Monoclinic Fe2Zr3TiO10 from first principles

This crystal was modelled from FeTi2O5 (Cmcm) by replacing 75% of the Ti by Zr in an ordered pattern.

How was it computed?
The DFT code relaxed the cell in r2SCAN, with the DFT code's soft PAW datasets, plane waves to 500 eV, Gaussian smearing of 0.02 eV. A copy was also relaxed with the hybrid HSE06.

Computing times, on virtual CPUs of a shared AMD EPYC server
Method | k-points | One run
r2SCAN | 7×7×3 | 3.1 min on 2 CPUs
r2SCAN+rVV10 | 7×7×3 | 90 s on 2 CPUs
HSE03 | 4×4×2 | 2.9 min on 2 CPUs
HSE06 | 4×4×2 | 4 min on 2 CPUs
PBEsol+DMFT (w2dynamics) | 10×10×4 | not given
One run is the wall time to compute the 16-atom cell from scratch, at fixed geometry with those k-points, plus any analysis of its bands, orbitals and charges, which differs between methods. Semilocal runs correct the energies, forces and stresses of HSE03 and HSE06 for a coarse k-mesh, and a single run's time leaves them out. DMFT's k-points and times are for primitive cells, which can have fewer atoms, and one run covers its bands and all the iterations of its loop.

The HSE06 k-mesh is coarse, which can put its gap about 0.05 eV off. Bulk Fe2Zr3TiO10 was computed with parallel spins. At its relaxed geometry under PBEsol, one antiparallel start ends within 15 meV per magnetic atom, so the true order is left open.

Where are the atoms?
Monoclinic, Cm (No. 8), with a = 10.226 Å, b = 3.954 Å, c = 10.383 Å, β = 91.5°
O 2a (0.7795, 0, 0.2525), 2a (0.2223, 0, 0.7406), 2a (0.0503, 0, 0.1123), 2a (0.9448, 0, 0.8825), 2a (0.9681, 0, 0.6188), 2a (0.0525, 0, 0.3933), 2a (0.3059, 0, 0.0623), 2a (0.6886, 0, 0.9304), 2a (0.6891, 0, 0.5669), 2a (0.3065, 0, 0.4457)
Ti 2a (0.1376, 0, 0.5676)
Zr 2a (0.8620, 0, 0.4390), 2a (0.8610, 0, 0.0690), 2a (0.1348, 0, 0.9233)
Fe 2a (0.1845, 0, 0.2547), 2a (0.8125, 0, 0.7413)

What is known of its stability?
At 0 K, PBEsol in a DFT program finds no imaginary vibration at the zone centre. Its r2SCAN energy of mixing from FeTi2O5 and FeZr2O5 in the Cmcm structure is +12 meV/atom.

What does the calculation predict?
Property | Method and value
Band gap (eV) | r2SCAN gives 0.64, HSE06 gives 2.54
Formation energy (eV/atom) | r2SCAN gives −2.980, HSE06 gives −2.980
Spin moment per atom (μB) | r2SCAN gives 0.50, HSE06 gives 0.50
Volume per atom (Å³) | r2SCAN gives 13.12, HSE06 gives 13.10

In r2SCAN the valence edge is mainly Fe d; the conduction edge is mainly Ti d. PBEsol in a DFT program disagrees on the band gap, giving 0.00 eV. Dynamical mean-field theory (PBEsol+DMFT in w2dynamics; U = 7.2 eV and J = 0.82 eV on Fe d; U = 4.6 eV and J = 0.57 eV on Ti d; a static U of 8 eV on O p) describes the paramagnet at 600 K. Such results depend on U and J, and a gap is typically 0.6 eV off. The paramagnet is an insulator, whose states are 93% Ti and Fe d just below the gap and 87% just above. It has a gap of about 1.8 eV and unscreened d moments of up to 3.9 μB.